Magnetic moments of CoCu3Al (P213)

The starting structure is that of Cu4Al (P213), with the Cu on one of its sites replaced by Co.

VASP relaxed the atoms and the lattice in PBE, with PBE PAW potentials (Al, Co, Cu), a 520 eV cutoff, Gaussian smearing of 0.1 eV and 4×4×4 k-points along the computed cell's own vectors. The spins are collinear and spin–orbit coupling is left out, so no moment has an orbital part. An atom's moment is the part within a sphere round it, so the atoms' moments needn't add up to the cell's. In a test, a search of spin orders like the one below ended with antiparallel spins for three in four known antiferromagnets, and with parallel ones for seven in eight ferromagnets.

Computing times, on virtual CPUs of a shared server
Method | k-points | Work | Runs | Total CPU time
PBE (VASP) | 4×4×4 | 1 cell of 20 atoms, relaxed | 4 | 1.9 h
A total includes any relaxation, mostly from another method's geometry, and further runs for band edges, spin states, other properties or references, whose cells and meshes can differ.

The PBE formation energy is against the pure elements, each relaxed by the same method, and has no fitted corrections. In a test on known compounds, such values lay typically 0.05 eV per atom from measured enthalpies, and over 0.18 in one case of ten. It doesn't show whether the crystal is stable against other compounds.

Property | Method and value
Net spin moment of the 20-atom cell | PBE gives 1.27 μB
Formation energy | PBE gives −0.075 eV/atom
Volume | PBE gives 12.32 Å³ per atom

In PBE the state given has parallel spins, and no gap or one of under 0.1 eV. Its spins started with sizes of 2.5 μB on Co. The crystal was first relaxed from a start with parallel spins, and two other patterns of signs were then tried at that geometry. The first state is the one given. The nearest other had no atom with a moment of 0.1 μB or more, with a net moment of 0.00 μB for this cell, and lay 2 meV per atom of Co above it. So small a difference leaves the true order open. The relaxation kept the symmetry of the atoms and their starting spins. Any distortions of under 0.02 Å were then averaged out.

The crystal is cubic, P213 (No. 198), with a = 6.269 Å. These and the sites are of the conventional cell, and the computed one has 20 atoms.

Element | Site | Position | Spin moment in PBE (μB)
Al | 4a | 0.0638, 0.0638, 0.0638 | 0.00
Co | 4a | 0.1857, 0.8143, 0.3143 | 0.29
Cu | 12b | 0.1257, 0.2006, 0.4583 | 0.01